Crystal record: PbHfNAs (P3m1)

This crystal was derived from PbTiNAs (P3m1; itself made from InN by substitution) by replacing Ti by V, then replacing V by Hf.

Method
The geometry is from rev-vdW-DF2 (VASP, 520 eV cutoff) under symmetry constraints.

Computing times, on virtual CPUs of a shared server
Method | k-points | One run
rev-vdW-DF2 (VASP) | 14×14×5 | 1.7 min on 4 CPUs
r2SCAN+rVV10 (VASP) | 14×14×5 | 5.9 min on 2 CPUs
One run is the wall time to compute the 4-atom cell from scratch, at fixed geometry with those k-points, plus any analysis of its bands, orbitals and charges, which differs between methods.

A machine-learned potential finds that this structure, once disturbed, distorts and gains at least 134 meV per atom. The density of states is a broadened average over interpolated bands, and can be 20% or more from the value at the Fermi level itself. The Fermi velocity is from interpolated bands, which at times puts it 10 to 20% too low.

Structure
The crystal is trigonal (P3m1). Its primitive cell in POSCAR format:
PbHfNAs
1.0
3.4282 0 0
-1.7141 2.9689 0
0 0 8.6017
N Hf As Pb
1 1 1 1
Direct
0.6667 0.3333 0.4177
0 0 0.4781
0 0 0.7854
0.6667 0.3333 0.0788

Properties
Method | Formation energy (eV/atom) | Volume per atom (Å³) | Density of states at E_F (states/eV per atom) | Mean Fermi velocity (10⁵ m/s)
rev-vdW-DF2 | −0.554 | 21.89 | 0.37 | 7.7

It has no band gap in rev-vdW-DF2, and the states at the Fermi level are mainly As p and Hf d.